Relaxed structures: ZrIr2

Films of ZrIr2 with (001) faces were cut to different thicknesses. Each has the bulk's composition, and bare surfaces. The in-plane lattice was held at the bulk's, and all atoms relaxed.

The (001) surface of ZrIr2 (I41/amd), 6.2 Å film, relaxed in r2SCAN:
6
Lattice="3.9544 0 0 0 3.9544 0 0 0 17.0223" pbc="T T F"
Zr 1.977 1.977 6.547
Ir 0 0 6.629
Ir 1.977 0 8.511
Ir 0 1.977 8.511
Ir 0 0 10.393
Zr 1.977 1.977 10.475

The (001) surface of ZrIr2 (I41/amd), 6.2 Å film, relaxed in PBEsol:
6
Lattice="3.9327 0 0 0 3.9327 0 0 0 17.0223" pbc="T T F"
Ir 0 0 6.643
Zr 1.966 1.966 6.555
Ir 1.966 0 8.511
Ir 0 1.966 8.511
Ir 0 0 10.38
Zr 1.966 1.966 10.467

The (001) surface of ZrIr2 (I41/amd), 12.3 Å film, relaxed in r2SCAN:
12
Lattice="3.9544 0 0 0 3.9544 0 0 0 23.1864" pbc="T T F"
Zr 1.977 1.977 6.546
Ir 0 0 6.597
Ir 1.977 0 8.488
Ir 0 1.977 8.498
Zr 1.977 1.977 10.399
Ir 0 0 10.51
Ir 0 1.977 12.676
Zr 1.977 0 12.787
Ir 0 0 14.688
Ir 1.977 1.977 14.698
Zr 1.977 0 16.64
Ir 0 1.977 16.589

The (001) surface of ZrIr2 (I41/amd), 12.3 Å film, relaxed in PBEsol:
12
Lattice="3.9327 0 0 0 3.9327 0 0 0 23.1864" pbc="T T F"
Ir 0 0 6.638
Zr 1.966 1.966 6.574
Ir 1.966 0 8.515
Ir 0 1.966 8.522
Zr 1.966 1.966 10.416
Ir 0 0 10.519
Ir 0 1.966 12.667
Zr 1.966 0 12.771
Ir 0 0 14.665
Ir 1.966 1.966 14.671
Ir 0 1.966 16.548
Zr 1.966 0 16.613

The (001) surface of ZrIr2 (I41/amd), 18.5 Å film, relaxed in r2SCAN:
18
Lattice="3.9544 0 0 0 3.9544 0 0 0 29.3504" pbc="T T F"
Zr 1.977 1.977 6.52
Ir 0 0 6.571
Ir 1.977 0 8.46
Ir 0 1.977 8.471
Zr 1.977 1.977 10.376
Ir 0 0 10.481
Ir 0 1.977 12.644
Zr 1.977 0 12.778
Ir 0 0 14.669
Ir 1.977 1.977 14.681
Zr 1.977 0 16.572
Ir 0 1.977 16.707
Ir 1.977 1.977 18.869
Zr 0 0 18.974
Ir 1.977 0 20.891
Ir 0 1.977 20.88
Zr 0 0 22.83
Ir 1.977 1.977 22.78

The (001) surface of ZrIr2 (I41/amd), 18.5 Å film, relaxed in PBEsol:
18
Lattice="3.9327 0 0 0 3.9327 0 0 0 29.3504" pbc="T T F"
Ir 0 0 6.635
Zr 1.966 1.966 6.573
Ir 1.966 0 8.511
Ir 0 1.966 8.518
Zr 1.966 1.966 10.418
Ir 0 0 10.514
Ir 0 1.966 12.661
Zr 1.966 0 12.785
Ir 0 0 14.673
Ir 1.966 1.966 14.678
Zr 1.966 0 16.566
Ir 0 1.966 16.69
Ir 1.966 1.966 18.837
Zr 0 0 18.933
Ir 1.966 0 20.839
Ir 0 1.966 20.832
Ir 1.966 1.966 22.716
Zr 0 0 22.777
